Relaxed structures: Ga5PAs4

In Ga5PAs4, one Ga atom in 15 (site 3 of 5) was replaced by Fe, Zn or Hg. All runs used one cell of 30 atoms, in which the atoms and the lattice relaxed.

Fe substituting for Ga (site 3 of 5) in Ga5PAs4 (R3m), 1 in 15, spin-polarized, relaxed in PBE:
30
Lattice="-6.0258 -3.479 -0.0029 6.0239 -3.4758 0.0015 2.0145 1.1631 16.4403" pbc="T T T"
As -0.001 -4.636 0.843
As -2.008 -1.159 0.84
As 2.008 -1.158 0.845
Ga -0.002 -4.639 3.329
Ga -2.007 -1.159 3.327
Ga 2.005 -1.158 3.33
As -4.017 -2.319 4.171
As -0.002 -2.32 4.171
As 4.014 -2.317 4.173
Ga -4.022 -2.322 6.666
Ga -0.002 -2.31 6.665
Ga 4.023 -2.322 6.667
P -2.008 -3.479 7.405
P 2.007 -3.476 7.407
P 0 0 7.43
Fe 0.009 0.005 9.73
Ga -2.01 -3.474 9.799
Ga 2.01 -3.479 9.8
As 0.001 -4.721 10.618
As -1.922 -1.109 10.611
As 1.936 -1.115 10.62
Ga 0.006 -4.63 13.099
Ga -2 -1.155 13.097
Ga 2.017 -1.155 13.101
As -4.01 -2.315 13.948
As 0.007 -2.312 13.952
As 4.025 -2.314 13.953
Ga -4.009 -2.315 16.433
Ga 0.005 -2.316 16.436
Ga 4.021 -2.313 16.438

Zn substituting for Ga (site 3 of 5) in Ga5PAs4 (R3m), 1 in 15, relaxed in PBE:
30
Lattice="-6.03 -3.4815 0.0011 6.0292 -3.4799 -0.0005 2.0078 1.1592 16.4646" pbc="T T T"
As -0.001 -4.642 0.845
As -2.009 -1.16 0.849
As 2.008 -1.159 0.844
Ga -0.001 -4.645 3.332
Ga -2.007 -1.159 3.335
Ga 2.006 -1.158 3.332
As -4.016 -2.318 4.178
As 0 -2.327 4.178
As 4.014 -2.317 4.178
Ga -4.034 -2.329 6.682
Ga -0.001 -2.306 6.682
Ga 4.032 -2.328 6.681
P -2.011 -3.481 7.423
P 2.009 -3.481 7.422
P 0 0 7.403
Ga -2.014 -3.482 9.829
Ga 2.007 -3.483 9.828
Zn -0.003 -0.002 9.761
As -0.001 -4.664 10.645
As -1.991 -1.149 10.645
As 1.99 -1.149 10.644
Ga -0.003 -4.63 13.105
Ga -2.023 -1.168 13.104
Ga 2.018 -1.168 13.105
As -4.029 -2.326 13.977
As -0.002 -2.313 13.978
As 4.025 -2.325 13.978
Ga -0.003 -2.32 16.456
Ga 4.018 -2.322 16.456
Ga 2.006 1.158 16.452

Hg substituting for Ga (site 3 of 5) in Ga5PAs4 (R3m), 1 in 15, relaxed in PBE:
30
Lattice="-6.0585 -3.4979 0.0012 6.0579 -3.4969 -0.0006 2.0171 1.1646 16.5718" pbc="T T T"
Ga -2.02 -3.491 0.02
Ga 2.025 -3.501 0.019
Ga -0.007 -0.004 0.008
As -0.001 -4.668 0.846
As 2.015 -1.164 0.846
As -2.016 -1.164 0.865
Ga -0.001 -4.672 3.338
Ga 2.012 -1.162 3.337
Ga -2.012 -1.162 3.351
As -4.028 -2.326 4.173
As 0.001 -2.347 4.173
As 4.026 -2.322 4.172
Ga -4.038 -2.332 6.672
Ga 0 -2.335 6.673
Ga 4.036 -2.329 6.672
P -0.001 0 7.297
P -2.02 -3.497 7.454
P 2.019 -3.498 7.454
Hg -0.002 -0.001 9.805
Ga -2.023 -3.499 9.864
Ga 2.017 -3.499 9.863
As -0.002 -4.564 10.782
As -2.106 -1.216 10.783
As 2.105 -1.216 10.782
Ga -0.004 -4.637 13.249
Ga -2.045 -1.181 13.25
Ga 2.041 -1.182 13.249
As -4.059 -2.343 14.097
As -0.002 -2.313 14.104
As 4.054 -2.343 14.103
